Relaxed structures: CdZn2In2O6

Biaxial strain was applied to CdZn2In2O6 in the (11-20) plane. Positive strain is tensile. Indices refer to the conventional cell of the ordered crystal (R3m). The atoms and the rest of the lattice relaxed, so that the only stress is the imposed one.

CdZn2In2O6 (R3m), relaxed in r2SCAN+D3(BJ)-ATM:
{"group": "R3m", "cell": {"a": 3.442, "c": 42.956}, "sites": [["Cd", "3a", 0, 0, 0.1298], ["In", "3a", 0, 0, 0.8668], ["In", "3a", 0, 0, 0.9975], ["O", "3a", 0, 0, 0.079], ["O", "3a", 0, 0, 0.2017], ["O", "3a", 0, 0, 0.3079], ["O", "3a", 0, 0, 0.688], ["O", "3a", 0, 0, 0.8167], ["O", "3a", 0, 0, 0.9176], ["Zn", "3a", 0, 0, 0.2623], ["Zn", "3a", 0, 0, 0.7329]]}

CdZn2In2O6 (R3m), -3% biaxial strain in the (11-20) plane, relaxed in HSE06:
{"group": "Cm", "cell": {"a": 5.792, "b": 3.569, "c": 14.092, "beta": 97.87}, "sites": [["Cd", "2a", 0.3658, 0.5, 0.6086], ["In", "2a", 0.0025, 0, 0.0072], ["In", "2a", 0.139, 0, 0.3998], ["O", "2a", 0.0948, 0, 0.2468], ["O", "2a", 0.1914, 0.5, 0.0754], ["O", "2a", 0.194, 0, 0.5519], ["O", "2a", 0.2922, 0.5, 0.3966], ["O", "2a", 0.3119, 0, 0.9367], ["O", "2a", 0.4072, 0.5, 0.7631], ["Zn", "2a", 0.2415, 0.5, 0.214], ["Zn", "2a", 0.2598, 0, 0.7996]]}

CdZn2In2O6 (R3m), -3% biaxial strain in the (11-20) plane, relaxed in PBEsol:
{"group": "Cm", "cell": {"a": 5.793, "b": 3.575, "c": 14.023, "beta": 97.91}, "sites": [["Cd", "2a", 0.3677, 0.5, 0.6096], ["In", "2a", 0.0022, 0, 0.0074], ["In", "2a", 0.14, 0, 0.3998], ["O", "2a", 0.0956, 0, 0.2454], ["O", "2a", 0.1901, 0.5, 0.0759], ["O", "2a", 0.1961, 0, 0.5526], ["O", "2a", 0.2922, 0.5, 0.3949], ["O", "2a", 0.3124, 0, 0.9362], ["O", "2a", 0.4043, 0.5, 0.7645], ["Zn", "2a", 0.2424, 0.5, 0.2147], ["Zn", "2a", 0.2569, 0, 0.799]]}

CdZn2In2O6 (R3m), -3% biaxial strain in the (11-20) plane, relaxed in r2SCAN:
{"group": "Cm", "cell": {"a": 5.794, "b": 3.576, "c": 14.057, "beta": 97.9}, "sites": [["Cd", "2a", 0.367, 0.5, 0.6094], ["In", "2a", 0.0023, 0, 0.0074], ["In", "2a", 0.1398, 0, 0.3995], ["O", "2a", 0.0951, 0, 0.2456], ["O", "2a", 0.1904, 0.5, 0.0758], ["O", "2a", 0.1954, 0, 0.5519], ["O", "2a", 0.2923, 0.5, 0.3955], ["O", "2a", 0.3122, 0, 0.9364], ["O", "2a", 0.4055, 0.5, 0.7646], ["Zn", "2a", 0.2416, 0.5, 0.2143], ["Zn", "2a", 0.2584, 0, 0.7995]]}

CdZn2In2O6 (R3m), -3% biaxial strain in the (11-20) plane, relaxed in r2SCAN+D3(BJ)-ATM:
{"group": "Cm", "cell": {"a": 5.783, "b": 3.57, "c": 14.022, "beta": 97.9}, "sites": [["Cd", "2a", 0.3672, 0.5, 0.6096], ["In", "2a", 0.0023, 0, 0.0074], ["In", "2a", 0.1398, 0, 0.3995], ["O", "2a", 0.0951, 0, 0.2454], ["O", "2a", 0.1903, 0.5, 0.0758], ["O", "2a", 0.1957, 0, 0.552], ["O", "2a", 0.2921, 0.5, 0.3955], ["O", "2a", 0.3124, 0, 0.9363], ["O", "2a", 0.4052, 0.5, 0.7647], ["Zn", "2a", 0.2414, 0.5, 0.2144], ["Zn", "2a", 0.2584, 0, 0.7993]]}

CdZn2In2O6 (R3m), -1.5% biaxial strain in the (11-20) plane, relaxed in HSE06:
{"group": "Cm", "cell": {"a": 5.881, "b": 3.506, "c": 14.309, "beta": 97.87}, "sites": [["Cd", "2a", 0.3678, 0.5, 0.6092], ["In", "2a", 0.0026, 0, 0.0073], ["In", "2a", 0.1359, 0, 0.3999], ["O", "2a", 0.0884, 0, 0.2476], ["O", "2a", 0.1881, 0, 0.5509], ["O", "2a", 0.192, 0.5, 0.0756], ["O", "2a", 0.2956, 0.5, 0.3965], ["O", "2a", 0.3118, 0, 0.9365], ["O", "2a", 0.4145, 0.5, 0.7624], ["Zn", "2a", 0.2395, 0.5, 0.2133], ["Zn", "2a", 0.2637, 0, 0.8006]]}

CdZn2In2O6 (R3m), -1.5% biaxial strain in the (11-20) plane, relaxed in PBEsol:
{"group": "Cm", "cell": {"a": 5.882, "b": 3.509, "c": 14.24, "beta": 97.91}, "sites": [["Cd", "2a", 0.3685, 0.5, 0.6101], ["In", "2a", 0.0026, 0, 0.0075], ["In", "2a", 0.1362, 0, 0.3999], ["O", "2a", 0.0884, 0, 0.2463], ["O", "2a", 0.1889, 0, 0.5515], ["O", "2a", 0.1915, 0.5, 0.0761], ["O", "2a", 0.2951, 0.5, 0.3946], ["O", "2a", 0.3121, 0, 0.936], ["O", "2a", 0.4139, 0.5, 0.7637], ["Zn", "2a", 0.2399, 0.5, 0.214], ["Zn", "2a", 0.2628, 0, 0.8]]}

CdZn2In2O6 (R3m), -1.5% biaxial strain in the (11-20) plane, relaxed in r2SCAN:
{"group": "Cm", "cell": {"a": 5.884, "b": 3.51, "c": 14.275, "beta": 97.9}, "sites": [["Cd", "2a", 0.3683, 0.5, 0.61], ["In", "2a", 0.0026, 0, 0.0075], ["In", "2a", 0.1362, 0, 0.3996], ["O", "2a", 0.0882, 0, 0.2464], ["O", "2a", 0.1886, 0, 0.5508], ["O", "2a", 0.1916, 0.5, 0.0761], ["O", "2a", 0.2953, 0.5, 0.3953], ["O", "2a", 0.312, 0, 0.9363], ["O", "2a", 0.4143, 0.5, 0.7638], ["Zn", "2a", 0.2395, 0.5, 0.2136], ["Zn", "2a", 0.2634, 0, 0.8005]]}

CdZn2In2O6 (R3m), -1.5% biaxial strain in the (11-20) plane, relaxed in r2SCAN+D3(BJ)-ATM:
{"group": "Cm", "cell": {"a": 5.873, "b": 3.504, "c": 14.238, "beta": 97.9}, "sites": [["Cd", "2a", 0.3684, 0.5, 0.6101], ["In", "2a", 0.0026, 0, 0.0075], ["In", "2a", 0.1362, 0, 0.3995], ["O", "2a", 0.0882, 0, 0.2463], ["O", "2a", 0.1887, 0, 0.5509], ["O", "2a", 0.1915, 0.5, 0.0761], ["O", "2a", 0.2953, 0.5, 0.3952], ["O", "2a", 0.3121, 0, 0.9362], ["O", "2a", 0.4141, 0.5, 0.7639], ["Zn", "2a", 0.2394, 0.5, 0.2137], ["Zn", "2a", 0.2634, 0, 0.8003]]}

CdZn2In2O6 (R3m), +1.5% biaxial strain in the (11-20) plane, relaxed in HSE06:
{"group": "Cm", "cell": {"a": 6.061, "b": 3.394, "c": 14.745, "beta": 97.87}, "sites": [["Cd", "2a", 0.1282, 0, 0.3903], ["In", "2a", 0.369, 0.5, 0.5997], ["In", "2a", 0.4979, 0.5, 0.9927], ["O", "2a", 0.0744, 0, 0.2391], ["O", "2a", 0.187, 0.5, 0.064], ["O", "2a", 0.1983, 0, 0.6034], ["O", "2a", 0.3087, 0, 0.9239], ["O", "2a", 0.3205, 0.5, 0.4505], ["O", "2a", 0.4221, 0.5, 0.7508], ["Zn", "2a", 0.2295, 0.5, 0.1981], ["Zn", "2a", 0.2645, 0, 0.7877]]}

CdZn2In2O6 (R3m), +1.5% biaxial strain in the (11-20) plane, relaxed in PBEsol:
{"group": "Cm", "cell": {"a": 6.061, "b": 3.392, "c": 14.673, "beta": 97.91}, "sites": [["Cd", "2a", 0.1279, 0, 0.3893], ["In", "2a", 0.3691, 0.5, 0.5997], ["In", "2a", 0.4978, 0.5, 0.9924], ["O", "2a", 0.0735, 0, 0.238], ["O", "2a", 0.1879, 0.5, 0.0645], ["O", "2a", 0.199, 0, 0.6055], ["O", "2a", 0.3079, 0, 0.9233], ["O", "2a", 0.3207, 0.5, 0.4501], ["O", "2a", 0.4228, 0.5, 0.752], ["Zn", "2a", 0.2294, 0.5, 0.1984], ["Zn", "2a", 0.2641, 0, 0.787]]}

CdZn2In2O6 (R3m), +1.5% biaxial strain in the (11-20) plane, relaxed in r2SCAN:
{"group": "Cm", "cell": {"a": 6.063, "b": 3.393, "c": 14.71, "beta": 97.9}, "sites": [["Cd", "2a", 0.1279, 0, 0.3895], ["In", "2a", 0.3692, 0.5, 0.6], ["In", "2a", 0.4978, 0.5, 0.9924], ["O", "2a", 0.0736, 0, 0.2378], ["O", "2a", 0.1876, 0.5, 0.0643], ["O", "2a", 0.1988, 0, 0.6048], ["O", "2a", 0.308, 0, 0.9234], ["O", "2a", 0.3209, 0.5, 0.4508], ["O", "2a", 0.4226, 0.5, 0.7519], ["Zn", "2a", 0.2296, 0.5, 0.1979], ["Zn", "2a", 0.2641, 0, 0.7874]]}

CdZn2In2O6 (R3m), +1.5% biaxial strain in the (11-20) plane, relaxed in r2SCAN+D3(BJ)-ATM:
{"group": "Cm", "cell": {"a": 6.052, "b": 3.386, "c": 14.672, "beta": 97.9}, "sites": [["Cd", "2a", 0.1279, 0, 0.3893], ["In", "2a", 0.3693, 0.5, 0.6001], ["In", "2a", 0.4978, 0.5, 0.9923], ["O", "2a", 0.0735, 0, 0.2377], ["O", "2a", 0.1877, 0.5, 0.0643], ["O", "2a", 0.1988, 0, 0.605], ["O", "2a", 0.3079, 0, 0.9233], ["O", "2a", 0.3209, 0.5, 0.4508], ["O", "2a", 0.4227, 0.5, 0.752], ["Zn", "2a", 0.2297, 0.5, 0.198], ["Zn", "2a", 0.2639, 0, 0.7873]]}

CdZn2In2O6 (R3m), +3% biaxial strain in the (11-20) plane, relaxed in HSE06:
{"group": "Cm", "cell": {"a": 6.15, "b": 3.347, "c": 14.963, "beta": 97.87}, "sites": [["Cd", "2a", 0.1264, 0, 0.3903], ["In", "2a", 0.3711, 0.5, 0.5995], ["In", "2a", 0.4983, 0.5, 0.9927], ["O", "2a", 0.0702, 0, 0.2398], ["O", "2a", 0.1852, 0.5, 0.0642], ["O", "2a", 0.1959, 0, 0.6032], ["O", "2a", 0.3101, 0, 0.9237], ["O", "2a", 0.3238, 0.5, 0.4511], ["O", "2a", 0.4265, 0.5, 0.7501], ["Zn", "2a", 0.2254, 0.5, 0.1976], ["Zn", "2a", 0.2671, 0, 0.7881]]}

CdZn2In2O6 (R3m), +3% biaxial strain in the (11-20) plane, relaxed in PBEsol:
{"group": "Cm", "cell": {"a": 6.151, "b": 3.342, "c": 14.89, "beta": 97.91}, "sites": [["Cd", "2a", 0.126, 0, 0.3892], ["In", "2a", 0.3713, 0.5, 0.5994], ["In", "2a", 0.4983, 0.5, 0.9924], ["O", "2a", 0.069, 0, 0.2388], ["O", "2a", 0.1871, 0.5, 0.0649], ["O", "2a", 0.1965, 0, 0.6054], ["O", "2a", 0.3085, 0, 0.923], ["O", "2a", 0.3241, 0.5, 0.4507], ["O", "2a", 0.4273, 0.5, 0.7512], ["Zn", "2a", 0.2257, 0.5, 0.1978], ["Zn", "2a", 0.2663, 0, 0.7874]]}

CdZn2In2O6 (R3m), +3% biaxial strain in the (11-20) plane, relaxed in r2SCAN:
{"group": "Cm", "cell": {"a": 6.153, "b": 3.343, "c": 14.927, "beta": 97.9}, "sites": [["Cd", "2a", 0.1261, 0, 0.3894], ["In", "2a", 0.3715, 0.5, 0.5998], ["In", "2a", 0.4983, 0.5, 0.9924], ["O", "2a", 0.0693, 0, 0.2386], ["O", "2a", 0.1865, 0.5, 0.0646], ["O", "2a", 0.1963, 0, 0.6047], ["O", "2a", 0.3089, 0, 0.9231], ["O", "2a", 0.3243, 0.5, 0.4514], ["O", "2a", 0.427, 0.5, 0.7511], ["Zn", "2a", 0.2259, 0.5, 0.1974], ["Zn", "2a", 0.2661, 0, 0.7878]]}

CdZn2In2O6 (R3m), +3% biaxial strain in the (11-20) plane, relaxed in r2SCAN+D3(BJ)-ATM:
{"group": "Cm", "cell": {"a": 6.141, "b": 3.336, "c": 14.889, "beta": 97.9}, "sites": [["Cd", "2a", 0.126, 0, 0.3893], ["In", "2a", 0.3716, 0.5, 0.5998], ["In", "2a", 0.4982, 0.5, 0.9923], ["O", "2a", 0.069, 0, 0.2385], ["O", "2a", 0.1868, 0.5, 0.0646], ["O", "2a", 0.1963, 0, 0.6049], ["O", "2a", 0.3086, 0, 0.9231], ["O", "2a", 0.3244, 0.5, 0.4514], ["O", "2a", 0.4271, 0.5, 0.7512], ["Zn", "2a", 0.2263, 0.5, 0.1974], ["Zn", "2a", 0.2658, 0, 0.7877]]}

CdZn2In2O6 (R3m), +3% biaxial strain in the (11-20) plane, other dimensions held, relaxed in HSE06:
{"group": "Cm", "cell": {"a": 6.15, "b": 3.447, "c": 14.963, "beta": 97.87}, "sites": [["Cd", "2a", 0.1288, 0, 0.3915], ["In", "2a", 0.3689, 0.5, 0.5997], ["In", "2a", 0.4978, 0.5, 0.9927], ["O", "2a", 0.0751, 0, 0.2395], ["O", "2a", 0.1854, 0.5, 0.0634], ["O", "2a", 0.1985, 0, 0.6028], ["O", "2a", 0.3099, 0, 0.9241], ["O", "2a", 0.3204, 0.5, 0.4506], ["O", "2a", 0.4218, 0.5, 0.7502], ["Zn", "2a", 0.2275, 0.5, 0.1976], ["Zn", "2a", 0.2659, 0, 0.788]]}

CdZn2In2O6 (R3m), +3% biaxial strain in the (11-20) plane, other dimensions held, relaxed in PBEsol:
{"group": "Cm", "cell": {"a": 6.151, "b": 3.448, "c": 14.89, "beta": 97.91}, "sites": [["Cd", "2a", 0.1284, 0, 0.3905], ["In", "2a", 0.369, 0.5, 0.5997], ["In", "2a", 0.4978, 0.5, 0.9925], ["O", "2a", 0.0745, 0, 0.2386], ["O", "2a", 0.1866, 0.5, 0.0641], ["O", "2a", 0.199, 0, 0.6046], ["O", "2a", 0.3089, 0, 0.9235], ["O", "2a", 0.3204, 0.5, 0.4501], ["O", "2a", 0.4223, 0.5, 0.7513], ["Zn", "2a", 0.2279, 0.5, 0.1979], ["Zn", "2a", 0.2653, 0, 0.7873]]}

CdZn2In2O6 (R3m), +3% biaxial strain in the (11-20) plane, other dimensions held, relaxed in r2SCAN:
{"group": "Cm", "cell": {"a": 6.153, "b": 3.449, "c": 14.927, "beta": 97.9}, "sites": [["Cd", "2a", 0.1284, 0, 0.3907], ["In", "2a", 0.3691, 0.5, 0.6], ["In", "2a", 0.4978, 0.5, 0.9924], ["O", "2a", 0.0746, 0, 0.2384], ["O", "2a", 0.1863, 0.5, 0.0637], ["O", "2a", 0.1989, 0, 0.6041], ["O", "2a", 0.3091, 0, 0.9236], ["O", "2a", 0.3206, 0.5, 0.4508], ["O", "2a", 0.4221, 0.5, 0.7512], ["Zn", "2a", 0.228, 0.5, 0.1974], ["Zn", "2a", 0.2653, 0, 0.7877]]}

CdZn2In2O6 (R3m), +3% biaxial strain in the (11-20) plane, other dimensions held, relaxed in r2SCAN+D3(BJ)-ATM:
{"group": "Cm", "cell": {"a": 6.141, "b": 3.442, "c": 14.889, "beta": 97.9}, "sites": [["Cd", "2a", 0.1284, 0, 0.3905], ["In", "2a", 0.3691, 0.5, 0.6001], ["In", "2a", 0.4978, 0.5, 0.9924], ["O", "2a", 0.0745, 0, 0.2383], ["O", "2a", 0.1864, 0.5, 0.0638], ["O", "2a", 0.1989, 0, 0.6043], ["O", "2a", 0.309, 0, 0.9236], ["O", "2a", 0.3206, 0.5, 0.4508], ["O", "2a", 0.4222, 0.5, 0.7514], ["Zn", "2a", 0.2282, 0.5, 0.1975], ["Zn", "2a", 0.2651, 0, 0.7876]]}
